TlHF2 (I4/mcm)

The starting structure is a calculated one, made by putting other elements into a structure from the Materials Project or the Crystallography Open Database and relaxing it with the learned potential PET-OMat.

Method
The DFT code relaxed the cell in HSE06, with the DFT code's soft PAW datasets, plane waves to 420 eV, Gaussian smearing of 0.02 eV. A copy was also relaxed with r2SCAN, the machine-learned potential PET-MAD-S 1.6 and PBEsol.

Computing times, on virtual CPUs of a shared AMD EPYC server
Method | k-points | One run
HSE06 | 6×6×6 | 55 s on 2 CPUs
PBEsol | 6×6×6 | 18 s on 1 CPU
r2SCAN | 6×6×6 | 25 s on 1 CPU
PET-MAD-S 1.6 | n/a | under 1 s on 1 CPU
One run is the wall time to compute the 8-atom cell from scratch, at fixed geometry with those k-points, plus any analysis of its bands, orbitals and charges, which differs between methods.

Spin-orbit coupling is left out of the properties listed below, though the crystal holds Tl.

Structure
{"space_group": "I4/mcm (No. 140)", "abc_angstrom": [5.962, 5.962, 7.308], "angles": [90, 90, 90], "sites": [["H", "4d", 0, 0.5, 0], ["F", "8h", 0.1345, 0.3655, 0], ["Tl", "4a", 0, 0, 0.25]]}

Tl has 8 F at 2.95 Å.

Stability
At 0 K, PBEsol finds no imaginary vibration at the zone centre, though PET-MAD-S 1.6 finds a vibration that is very soft or unstable.

Properties
Property | HSE06 | r2SCAN | PET-MAD-S 1.6 | PBEsol
Band gap (eV) | 4.84 | 3.84 | n/a | 3.31
Formation energy (eV/atom) | −1.770 | −1.827 | −1.835 | −1.726
Volume per atom (Å³) | 16.23 | 15.28 | 15.22 | 15.15
Bulk modulus (GPa) | n/a | n/a | n/a | 32
Harmonic-mean electron mass (m_e) | n/a | 0.467 | n/a | 0.351
Harmonic-mean hole mass (m_e) | n/a | 1.08 | n/a | 1.08
Shear modulus (GPa) | n/a | n/a | n/a | 8

In HSE06 the gap is direct.